Crystal record: Cd3Pt6CoNi2 (C2/m)

This crystal was derived from MgPt2Ni (Cmmm) by replacing 33.3% of the Ni by Co in an ordered pattern, then replacing Mg by Cd.

We optimised the atoms and lattice with plane-wave PBEsol, keeping the symmetry. For comparison we relaxed it with the hybrid HSE06 and the machine-learned potential MACE-MPA-0.

Computing times, on virtual CPUs of a shared AMD EPYC server
Method | k-points | One run
PBEsol | 6×6×5 | 79 s on 2 CPUs
r2SCAN | 6×6×5 | 2.3 min on 2 CPUs
HSE06 | 6×6×5 | 4 min on 16 CPUs
HSE03 | 6×6×5 | 3.6 min on 16 CPUs
MACE-MPA-0 | n/a | under 1 s on 1 CPU
PBEsol+DMFT (w2dynamics) | 6×6×6 | not given
One run is the wall time to compute the 12-atom cell from scratch, at fixed geometry with those k-points, plus any analysis of its bands, orbitals and charges, which differs between methods. DMFT's k-points and times are for primitive cells, which can have fewer atoms, and one run covers its bands and all the iterations of its loop.

HSE06 tends to make a metal's bands too wide and its moments too large, so a GGA is often nearer to measurement. Bulk Cd3Pt6CoNi2 was computed with parallel spins. At its relaxed geometry under PBEsol, the lower of two antiparallel starts ends about 15 meV per magnetic atom higher, and no other order was tried.

Method | Formation energy (eV/atom) | Spin moment per atom (μB) | Volume per atom (Å³) | Bulk modulus (GPa)
PBEsol | −0.088 | 0.35 | 14.80 | 203
HSE06 | n/a | 0.45 | n/a | n/a
MACE-MPA-0 | −0.082 | n/a | 15.55 | 165

It has no band gap in PBEsol, and the states at the Fermi level are mainly Pt d, Ni d and Co d. It has none in HSE06 or HSE03 either. Dynamical mean-field theory (PBEsol+DMFT in w2dynamics; U = 7.3 eV and J = 0.88 eV on Co d; U = 8.5 eV and J = 0.93 eV on Ni d) describes the paramagnet at 600 K. Such results depend on U and J. The paramagnet is a metal whose carriers scatter off the localised d electrons of Co, so no mass enhancement is given. It has unscreened d moments of up to 1.8 μB.

At 0 K, PBEsol finds no imaginary vibration at the zone centre, though r2SCAN in a DFT program finds it unstable, with imaginary vibration at the zone centre (down to 201i cm⁻¹).

The crystal is monoclinic (C2/m). Its primitive cell in POSCAR format:
Cd3Pt6CoNi2
1.0
-3.7907 2.7864 -2.8044
3.7907 2.7864 -2.8044
0 -5.5691 -2.8007
Cd Co Ni Pt
3 1 2 6
Direct
0.9986 0.9986 0.0016
0.3347 0.3347 0.3317
0.6667 0.6667 0.6667
0.1667 0.1667 0.6667
0.4933 0.4933 0.9923
0.8401 0.8401 0.341
0.9987 0.499 0.9999
0.3346 0.8343 0.3334
0.6667 0.1667 0.6667
0.499 0.9987 0.9999
0.8343 0.3346 0.3334
0.1667 0.6667 0.6667